Relaxed structures: ZrTiNi4Te6

In ZrTiNi4Te6, every Ti atom was replaced by Cr, Mn or Ta. Each began in the structure of ZrTiNi4Te6, and the atoms and the lattice relaxed within its symmetry.

ZrTiNi4Te6 (Pm), relaxed in r2SCAN+rVV10 (VASP):
{"group": "Pm", "cell": {"a": 7.377, "b": 3.852, "c": 10.227, "beta": 105.97}, "sites": [["Ni", "1a", 0.4129, 0, 0.9134], ["Ni", "1a", 0.9489, 0, 0.5655], ["Ni", "1b", 0.0345, 0.5, 0.4287], ["Ni", "1b", 0.5915, 0.5, 0.0879], ["Te", "1a", 0.0426, 0, 0.8354], ["Te", "1a", 0.263, 0, 0.4884], ["Te", "1a", 0.4322, 0, 0.1659], ["Te", "1b", 0.5914, 0.5, 0.8451], ["Te", "1b", 0.7237, 0.5, 0.4974], ["Te", "1b", 0.9497, 0.5, 0.1697], ["Ti", "1a", 0.8034, 0, 0.3026], ["Zr", "1b", 0.2061, 0.5, 0.7]]}

ZrCrNi4Te6 (Pm), spin-polarized, relaxed in rev-vdW-DF2 (VASP):
{"group": "Pm", "cell": {"a": 7.403, "b": 3.784, "c": 10.078, "beta": 106.5}, "sites": [["Cr", "1a", 0.7923, 0, 0.2996], ["Ni", "1a", 0.4139, 0, 0.9142], ["Ni", "1a", 0.9506, 0, 0.5656], ["Ni", "1b", 0.038, 0.5, 0.4276], ["Ni", "1b", 0.5923, 0.5, 0.0915], ["Te", "1a", 0.039, 0, 0.8393], ["Te", "1a", 0.2737, 0, 0.4897], ["Te", "1a", 0.4306, 0, 0.1722], ["Te", "1b", 0.5994, 0.5, 0.8418], ["Te", "1b", 0.7175, 0.5, 0.4837], ["Te", "1b", 0.9421, 0.5, 0.1705], ["Zr", "1b", 0.2108, 0.5, 0.7042]]}

ZrMnNi4Te6 (Pm), spin-polarized, relaxed in rev-vdW-DF2 (VASP):
{"group": "Pm", "cell": {"a": 7.379, "b": 3.785, "c": 10.057, "beta": 105.94}, "sites": [["Mn", "1a", 0.7919, 0, 0.2978], ["Ni", "1a", 0.41, 0, 0.9138], ["Ni", "1a", 0.9526, 0, 0.5688], ["Ni", "1b", 0.0383, 0.5, 0.4259], ["Ni", "1b", 0.5943, 0.5, 0.0919], ["Te", "1a", 0.0373, 0, 0.8414], ["Te", "1a", 0.2744, 0, 0.4898], ["Te", "1a", 0.4282, 0, 0.1713], ["Te", "1b", 0.5976, 0.5, 0.8413], ["Te", "1b", 0.7206, 0.5, 0.4854], ["Te", "1b", 0.9464, 0.5, 0.1687], ["Zr", "1b", 0.2085, 0.5, 0.704]]}

ZrTaNi4Te6 (Pm), relaxed in rev-vdW-DF2 (VASP):
{"group": "Pm", "cell": {"a": 7.459, "b": 3.795, "c": 10.243, "beta": 106.66}, "sites": [["Ni", "1a", 0.4115, 0, 0.9134], ["Ni", "1a", 0.9508, 0, 0.5651], ["Ni", "1b", 0.0348, 0.5, 0.4261], ["Ni", "1b", 0.597, 0.5, 0.0928], ["Ta", "1a", 0.7973, 0, 0.3015], ["Te", "1a", 0.041, 0, 0.8359], ["Te", "1a", 0.273, 0, 0.4927], ["Te", "1a", 0.4226, 0, 0.1664], ["Te", "1b", 0.5944, 0.5, 0.8449], ["Te", "1b", 0.7145, 0.5, 0.4954], ["Te", "1b", 0.9543, 0.5, 0.165], ["Zr", "1b", 0.209, 0.5, 0.7009]]}

ZrCrNi4Te6 (Pm), held on the lattice of ZrTiNi4Te6, spin-polarized, relaxed in r2SCAN+rVV10 (VASP) (doubtful):
{"group": "Pm", "cell": {"a": 7.375, "b": 3.853, "c": 10.229, "beta": 105.98}, "sites": [["Cr", "1a", 0.7922, 0, 0.2987], ["Ni", "1a", 0.4127, 0, 0.9145], ["Ni", "1a", 0.9544, 0, 0.5664], ["Ni", "1b", 0.0403, 0.5, 0.4265], ["Ni", "1b", 0.5906, 0.5, 0.0925], ["Te", "1a", 0.0424, 0, 0.8347], ["Te", "1a", 0.2696, 0, 0.4902], ["Te", "1a", 0.4242, 0, 0.1636], ["Te", "1b", 0.5924, 0.5, 0.8468], ["Te", "1b", 0.7291, 0.5, 0.4926], ["Te", "1b", 0.9439, 0.5, 0.1728], ["Zr", "1b", 0.2081, 0.5, 0.7008]]}

ZrCrNi4Te6 (Pm), held on the lattice of ZrTiNi4Te6, spin-polarized, relaxed in rev-vdW-DF2 (VASP):
{"group": "Pm", "cell": {"a": 7.339, "b": 3.842, "c": 10.163, "beta": 105.75}, "sites": [["Cr", "1a", 0.7944, 0, 0.2998], ["Ni", "1a", 0.4118, 0, 0.9146], ["Ni", "1a", 0.9502, 0, 0.5643], ["Ni", "1b", 0.0407, 0.5, 0.4281], ["Ni", "1b", 0.5927, 0.5, 0.0924], ["Te", "1a", 0.036, 0, 0.8358], ["Te", "1a", 0.2741, 0, 0.4904], ["Te", "1a", 0.4314, 0, 0.1711], ["Te", "1b", 0.5963, 0.5, 0.8443], ["Te", "1b", 0.7189, 0.5, 0.4839], ["Te", "1b", 0.9453, 0.5, 0.173], ["Zr", "1b", 0.2083, 0.5, 0.7023]]}
